Computed properties of Ru5Cu3 (Im-3m)

Ru5Cu3 was derived from Ru5Ni3 (Im-3m; itself made from Fe5Co3 by substitution) by replacing Ni by Cu.

How was it computed?
Structure relaxed by PBEsol in the program VASP. Relaxed separately: the machine-learned potential SevenNet-l3i5.

Computing times, on virtual CPUs of a shared server
Method | k-points | One run
PBEsol (VASP) | 9×9×9 | 2.8 min on 2 CPUs
SevenNet-l3i5 | n/a | under 1 s on 1 CPU
One run is the wall time to compute the 8-atom cell from scratch, at fixed geometry with those k-points, plus any analysis of its bands, orbitals and charges, which differs between methods.

A machine-learned potential finds that this structure, once disturbed, distorts and gains at least 127 meV per atom. The density of states is a broadened average over interpolated bands, and can be 20% or more from the value at the Fermi level itself. The spins were started parallel, and another order may lie lower.

Where are the atoms?
{"space_group": "Im-3m (No. 229)", "abc_angstrom": [5.909, 5.909, 5.909], "angles": [90, 90, 90], "sites": [["Cu", "6b", 0, 0, 0.5], ["Ru", "2a", 0, 0, 0], ["Ru", "8c", 0.25, 0.25, 0.25]]}

What is known of its stability?
At 0 K, SevenNet-l3i5 finds it unstable, with imaginary vibration at the zone centre (down to 96i cm⁻¹). In PBEsol it is unstable against its elements.

What does the calculation predict?
Property | Method and value
Formation energy (eV/atom) | PBEsol gives 0.529, SevenNet-l3i5 gives 0.399
Spin moment per atom (μB) | PBEsol gives 0.36
Volume per atom (Å³) | PBEsol gives 12.89, SevenNet-l3i5 gives 13.34
Density of states at E_F (states/eV per atom) | PBEsol gives 1.53

It has no band gap in PBEsol, and the states at the Fermi level are mainly Ru d.